Monoclinic Sc3AsTe2 from first principles

The starting structure is a calculated one from the Alexandria database (agm003429655).

The geometry is from r2SCAN (our DFT code, 500 eV cutoff) under symmetry constraints. Single-point runs followed with the hybrid HSE06 (our DFT code). Values from PBEsol (our DFT code) and the machine-learned potential PET-OMAD-S follow a separate relaxation.

Computing times, on virtual CPUs of a shared AMD EPYC server
Method | k-points | One run
r2SCAN (our DFT code) | 5×5×5 | 1.8 min on 1 CPU
r2SCAN (VASP) | 5×5×5 | not given
PBEsol (our DFT code) | 5×5×5 | 68 s on 1 CPU
r2SCAN+SOC (our DFT code) | 5×5×5 | 3.7 min on 6 CPUs
r2SCAN-L (VASP) | 5×5×5 | not given
HSE06 (our DFT code) | 5×5×5 | 2.7 min on 8 CPUs
PET-OMAD-S | n/a | under 1 s on 1 CPU
One run is the wall time to compute the 12-atom cell from scratch, at fixed geometry with those k-points, plus any analysis of its bands, orbitals and charges, which differs between methods.

HSE06 tends to make a metal's bands too wide and its moments too large, so a GGA is often nearer to measurement. The density of states is a broadened average over interpolated bands, and can be 20% or more from the value at the Fermi level itself.

data_Sc3AsTe2
_symmetry_space_group_name_H-M 'C2/c'
_symmetry_Int_Tables_number 15
_cell_length_a 7.125
_cell_length_b 12.166
_cell_length_c 7.013
_cell_angle_alpha 90
_cell_angle_beta 109.79
_cell_angle_gamma 90
loop_
_atom_site_label
_atom_site_fract_x
_atom_site_fract_y
_atom_site_fract_z
Sc1 0.25 0.75 0
Sc2 0.2925 0.4289 0.0059
As1 0 0.0908 0.25
Te1 0 0.741 0.25
Te2 0 0.4199 0.25

Property | r2SCAN | HSE06 | PBEsol | PET-OMAD-S
Formation energy (eV/atom) | −1.440 | n/a | −1.292 | −1.316
Volume per atom (Å³) | 23.83 | n/a | 22.87 | 22.79
Bulk modulus (GPa) | n/a | n/a | 75 | 74
Density of states within 0.4 eV of E_F (states/eV per atom) | 0.54 | 0.44 | 0.54 | n/a
Shear modulus (GPa) | n/a | n/a | 42 | 43
Debye temperature from elasticity (K) | n/a | n/a | 319 | 321
Highest phonon at Γ (cm⁻¹) | n/a | n/a | 251 | 251

It has no band gap in r2SCAN, and the states at the Fermi level are mainly Sc d. It has none in HSE06 either.

At 0 K, PBEsol finds no imaginary vibration at the zone centre.